Relaxed structures: Ti6Nb3FeRu2

A uniaxial stress strained Ti6Nb3FeRu2 along [100]. Positive strain is tensile. Indices refer to the conventional cell of the ordered crystal (Cmmm). On the tetragonal axes of the simpler crystal in which Fe and Ru aren't told apart, [100] is of the type <110>. The atoms and the rest of the lattice relaxed, so that the only stress is the imposed one.

Ti6Nb3FeRu2 (Cmmm), relaxed in r2SCAN:
{"group": "Cmmm", "cell": {"a": 4.307, "b": 12.892, "c": 6.788}, "sites": [["Fe", "2c", 0, 0.5, 0.5], ["Nb", "2b", 0, 0.5, 0], ["Nb", "4i", 0, 0.1662, 0], ["Ru", "4j", 0, 0.1657, 0.5], ["Ti", "4k", 0, 0, 0.2822], ["Ti", "8n", 0, 0.3357, 0.2785]]}

Ti6Nb3FeRu2 (Cmmm), relaxed in HSE06:
{"group": "Cmmm", "cell": {"a": 4.244, "b": 12.889, "c": 6.867}, "sites": [["Fe", "2c", 0, 0.5, 0.5], ["Nb", "2b", 0, 0.5, 0], ["Nb", "4i", 0, 0.166, 0], ["Ru", "4j", 0, 0.1657, 0.5], ["Ti", "4k", 0, 0, 0.2857], ["Ti", "8n", 0, 0.3358, 0.281]]}

Ti6Nb3FeRu2 (Cmmm), -1.5% uniaxial strain along [100], relaxed in r2SCAN:
{"group": "Cmmm", "cell": {"a": 4.242, "b": 13.022, "c": 6.813}, "sites": [["Fe", "2c", 0, 0.5, 0.5], ["Nb", "2b", 0, 0.5, 0], ["Nb", "4i", 0, 0.166, 0], ["Ru", "4j", 0, 0.1656, 0.5], ["Ti", "4k", 0, 0, 0.2832], ["Ti", "8n", 0, 0.3356, 0.2787]]}

Ti6Nb3FeRu2 (Cmmm), -1.5% uniaxial strain along [100], relaxed in PBEsol:
{"group": "Cmmm", "cell": {"a": 4.222, "b": 12.946, "c": 6.681}, "sites": [["Fe", "2c", 0, 0.5, 0.5], ["Nb", "2b", 0, 0.5, 0], ["Nb", "4i", 0, 0.166, 0], ["Ru", "4j", 0, 0.1658, 0.5], ["Ti", "4k", 0, 0, 0.2802], ["Ti", "8n", 0, 0.3355, 0.2754]]}

Ti6Nb3FeRu2 (Cmmm), -1.5% uniaxial strain along [100], relaxed in HSE06:
{"group": "Cmmm", "cell": {"a": 4.181, "b": 13.008, "c": 6.883}, "sites": [["Fe", "2c", 0, 0.5, 0.5], ["Nb", "2b", 0, 0.5, 0], ["Nb", "4i", 0, 0.1659, 0], ["Ru", "4j", 0, 0.1656, 0.5], ["Ti", "4k", 0, 0, 0.2861], ["Ti", "8n", 0, 0.3357, 0.281]]}

Ti6Nb3FeRu2 (Cmmm), -3% uniaxial strain along [100], relaxed in r2SCAN:
{"group": "Cmmm", "cell": {"a": 4.177, "b": 13.139, "c": 6.845}, "sites": [["Fe", "2c", 0, 0.5, 0.5], ["Nb", "2b", 0, 0.5, 0], ["Nb", "4i", 0, 0.166, 0], ["Ru", "4j", 0, 0.1656, 0.5], ["Ti", "4k", 0, 0, 0.2841], ["Ti", "8n", 0, 0.3355, 0.2791]]}

Ti6Nb3FeRu2 (Cmmm), -3% uniaxial strain along [100], relaxed in PBEsol:
{"group": "Cmmm", "cell": {"a": 4.158, "b": 13.059, "c": 6.715}, "sites": [["Fe", "2c", 0, 0.5, 0.5], ["Nb", "2b", 0, 0.5, 0], ["Nb", "4i", 0, 0.1659, 0], ["Ru", "4j", 0, 0.1658, 0.5], ["Ti", "4k", 0, 0, 0.2814], ["Ti", "8n", 0, 0.3353, 0.2757]]}

Ti6Nb3FeRu2 (Cmmm), -3% uniaxial strain along [100], relaxed in HSE06:
{"group": "Cmmm", "cell": {"a": 4.117, "b": 13.111, "c": 6.91}, "sites": [["Fe", "2c", 0, 0.5, 0.5], ["Nb", "2b", 0, 0.5, 0], ["Nb", "4i", 0, 0.1659, 0], ["Ru", "4j", 0, 0.1655, 0.5], ["Ti", "4k", 0, 0, 0.2865], ["Ti", "8n", 0, 0.3357, 0.281]]}

Ti6Nb3FeRu2 (Cmmm), -4.5% uniaxial strain along [100], relaxed in r2SCAN:
{"group": "Cmmm", "cell": {"a": 4.112, "b": 13.241, "c": 6.886}, "sites": [["Fe", "2c", 0, 0.5, 0.5], ["Nb", "2b", 0, 0.5, 0], ["Nb", "4i", 0, 0.1659, 0], ["Ru", "4j", 0, 0.1656, 0.5], ["Ti", "4k", 0, 0, 0.2852], ["Ti", "8n", 0, 0.3354, 0.2794]]}

Ti6Nb3FeRu2 (Cmmm), -4.5% uniaxial strain along [100], relaxed in PBEsol:
{"group": "Cmmm", "cell": {"a": 4.093, "b": 13.162, "c": 6.76}, "sites": [["Fe", "2c", 0, 0.5, 0.5], ["Nb", "2b", 0, 0.5, 0], ["Nb", "4i", 0, 0.1658, 0], ["Ru", "4j", 0, 0.1658, 0.5], ["Ti", "4k", 0, 0, 0.2828], ["Ti", "8n", 0, 0.3352, 0.2763]]}

Ti6Nb3FeRu2 (Cmmm), -4.5% uniaxial strain along [100], relaxed in HSE06:
{"group": "Cmmm", "cell": {"a": 4.054, "b": 13.205, "c": 6.945}, "sites": [["Fe", "2c", 0, 0.5, 0.5], ["Nb", "2b", 0, 0.5, 0], ["Nb", "4i", 0, 0.166, 0], ["Ru", "4j", 0, 0.1654, 0.5], ["Ti", "4k", 0, 0, 0.2868], ["Ti", "8n", 0, 0.3356, 0.281]]}

Ti6Nb3FeRu2 (Cmmm), -4.5% uniaxial strain along [100], other dimensions held, relaxed in r2SCAN:
{"group": "Cmmm", "cell": {"a": 4.112, "b": 12.893, "c": 6.789}, "sites": [["Fe", "2c", 0, 0.5, 0.5], ["Nb", "2b", 0, 0.5, 0], ["Nb", "4i", 0, 0.166, 0], ["Ru", "4j", 0, 0.1656, 0.5], ["Ti", "4k", 0, 0, 0.2834], ["Ti", "8n", 0, 0.3356, 0.278]]}

Ti6Nb3FeRu2 (Cmmm), -4.5% uniaxial strain along [100], other dimensions held, relaxed in PBEsol:
{"group": "Cmmm", "cell": {"a": 4.093, "b": 12.832, "c": 6.656}, "sites": [["Fe", "2c", 0, 0.5, 0.5], ["Nb", "2b", 0, 0.5, 0], ["Nb", "4i", 0, 0.1659, 0], ["Ru", "4j", 0, 0.1658, 0.5], ["Ti", "4k", 0, 0, 0.2805], ["Ti", "8n", 0, 0.3354, 0.2746]]}

Ti6Nb3FeRu2 (Cmmm), -4.5% uniaxial strain along [100], other dimensions held, relaxed in HSE06:
{"group": "Cmmm", "cell": {"a": 4.054, "b": 12.885, "c": 6.868}, "sites": [["Fe", "2c", 0, 0.5, 0.5], ["Nb", "2b", 0, 0.5, 0], ["Nb", "4i", 0, 0.1658, 0], ["Ru", "4j", 0, 0.1656, 0.5], ["Ti", "4k", 0, 0, 0.2863], ["Ti", "8n", 0, 0.3358, 0.2802]]}
